Relaxed structures: SnSi3O8

One point defect at a time was put into SnSi3O8: O vacancy (site 4 of 4); Si vacancy (site 2 of 2). The perfect cell has 24 atoms. Its lattice was held, and the atoms relaxed.

A neutral O vacancy (site 4 of 4) in SnSi3O8 (C2), 24-atom cell, relaxed in PBEsol (VASP):
23
Lattice="-5.0643 -5.0909 0 -5.118 5.0912 0.0002 -0.0094 -5.055 -7.2379" pbc="T T T"
Si -6.675 -6.602 -7.219
O -6.412 -8.103 -6.696
O -6.632 -3.03 -6.658
O -6.36 -0.477 -6.109
O -6.617 -5.586 -5.933
Si -6.304 -4.071 -5.476
Si -0.924 -4.075 -5.537
O -9.544 -3.946 -5.209
O -4.793 -3.945 -4.965
O -1.763 -3.83 -4.155
Sn -8.249 -3.559 -3.78
Sn -3.556 -3.572 -3.519
O -8.766 -1.72 -3.211
O -3.897 -1.708 -3.116
O -3.878 0.698 -2.12
O -4.036 -4.549 -1.923
Si -9.18 -1.094 -1.771
Si -4.106 -0.857 -1.734
O -5.626 3.598 -1.295
O -5.601 -1.095 -1.12
O -8.161 -1.522 -0.584
O -3.056 -1.353 -0.595
Si -1.551 -1.564 -0.055

A neutral Si vacancy (site 2 of 2) in SnSi3O8 (C2), 24-atom cell, spin-polarized, relaxed in PBEsol (VASP):
{"group": "C2", "cell": {"a": 16.131, "b": 7.181, "c": 7.219, "beta": 116.18}, "sites": [["O", "4c", 0.0009, 0.4534, 0.8447], ["O", "4c", 0.0497, 0.9196, 0.7017], ["O", "4c", 0.0644, 0.186, 0.995], ["O", "4c", 0.0783, 0.6584, 0.478], ["O", "4c", 0.1263, 0.2959, 0.521], ["O", "4c", 0.1446, 0.8667, 0.1138], ["O", "4c", 0.1968, 0.5161, 0.3506], ["O", "4c", 0.2097, 0.0974, 0.9307], ["Si", "2b", 0, 0.7877, 0.5], ["Si", "4c", 0.1007, 0.4777, 0.3675], ["Si", "4c", 0.1139, 0.0149, 0.9227], ["Sn", "4c", 0.2461, 0.215, 0.7356]]}
